YCoNiB2 (I-4m2)

The starting structure is a calculated one from the Alexandria database (agm005020464).

r2SCAN: meta-GGA DFT (our DFT code), gave the structure
HSE06: hybrid DFT (our DFT code), relaxed for itself

Computing times, on virtual CPUs of a shared AMD EPYC server
Method | k-points | One run
r2SCAN (our DFT code) | 11×11×11 | 64 s on 1 CPU
r2SCAN+rVV10 (our DFT code) | 11×11×11 | 36 s on 1 CPU
TM (VASP) | 11×11×11 | not given
HSE06 (our DFT code) | 9×9×9 | 51 s on 4 CPUs
RPA@r2SCAN (VASP) | n/a | not given
One run is the wall time to compute the 5-atom cell from scratch, at fixed geometry with those k-points, plus any analysis of its bands, orbitals and charges, which differs between methods. The RPA's time for a cell covers about twenty starts of its program, on the primitive cell and several k-meshes, which count as one run.

The properties listed below are for a state with no moment on Co or Ni. The plasma energy is the unscreened one, from the bands' slopes on the Fermi surface, which was sampled on a fine grid of its own, and not on the k-mesh. It is not the plasmon's energy, which is shifted by transitions between bands. Among metals that have been measured, Drude fits to optical data mostly come within 10% of such values for simple and noble metals. They are up to about 40% lower for transition metals and their compounds, and lower still for strongly correlated ones. The mean over directions is a root mean square. The resistivity is only the part that phonons cause in a perfect, ordered crystal, by the Boltzmann equation with harmonic phonons and no thermal expansion. In tests, half of 74 compounds measured 1.1 to 2 times r2SCAN's value, or 1.2 to 2.1 times PBEsol's, in part from their defects. A quarter measured more, carbides often several times as much, and a few about a third less than was computed. The mean over directions is the inverse of the mean conductivity, and is near a polycrystal's value. HSE06 tends to make a metal's bands too wide and its moments too large, so a GGA is often nearer to measurement.

Property | r2SCAN | HSE06
Formation energy (eV/atom) | −0.523 | −0.404
Volume per atom (Å³) | 11.71 | 11.59
Resistivity from phonons at 300 K (mean over directions), in μΩ cm | 17.4 | n/a
Drude plasma energy (mean over directions), in eV | 4.50 | n/a

It has no band gap in r2SCAN. It has none in HSE06 either.

At 0 K, r2SCAN finds no imaginary vibration in a supercell of 320 atoms. The RPA's numerical error is about 5 meV per atom in a crystal with a clear gap and 15 in one without, or at times three times that, so it doesn't resolve smaller differences. Its formation energies count from magnetic elements whose own energies can be 0.1 to 0.2 eV per atom off. In RPA@r2SCAN (VASP), at the r2SCAN geometry, this crystal's formation energy from the elements is −0.474 eV/atom.

data_YCoNiB2
_symmetry_space_group_name_H-M 'I-4m2'
_symmetry_Int_Tables_number 119
_cell_length_a 3.482
_cell_length_b 3.482
_cell_length_c 9.66
_cell_angle_alpha 90
_cell_angle_beta 90
_cell_angle_gamma 90
loop_
_atom_site_label
_atom_site_fract_x
_atom_site_fract_y
_atom_site_fract_z
B1 0 0 0.3548
Co1 0 0.5 0.25
Ni1 0.5 0 0.25
Y1 0 0 0